Relaxed structures: Co

Superlattices of Co and Rh were built with (001) interfaces. Each has n planes of Co and then n of Rh, and n was varied. Each stands free: its atoms and lattice relaxed, so the two kinds of layer share one in-plane lattice. The two pure crystals are given unstrained, in the same structure.

CoRh (P4/mmm), 1 + 1 superlattice, spin-polarized, relaxed in PBE (VASP):
{"group": "P4/mmm", "cell": {"a": 2.646, "c": 3.609}, "sites": [["Co", "1d", 0.5, 0.5, 0.5], ["Rh", "1a", 0, 0, 0]]}

CoRh (P4/mmm), 3 + 3 superlattice, spin-polarized, relaxed in PBE (VASP):
{"group": "P4/mmm", "cell": {"a": 2.658, "c": 10.679}, "sites": [["Co", "1b", 0, 0, 0.5], ["Co", "2h", 0.5, 0.5, 0.351], ["Rh", "1c", 0.5, 0.5, 0], ["Rh", "2g", 0, 0, 0.1818]]}

CoRh (P4/nmm), 4 + 4 superlattice, spin-polarized, relaxed in PBE (VASP):
{"group": "P4/nmm", "origin": 2, "cell": {"a": 2.665, "c": 14.17}, "sites": [["Co", "2c", 0.25, 0.25, 0.4441], ["Co", "2c", 0.25, 0.25, 0.6672], ["Rh", "2c", 0.25, 0.25, 0.2057], ["Rh", "2c", 0.25, 0.25, 0.932]]}
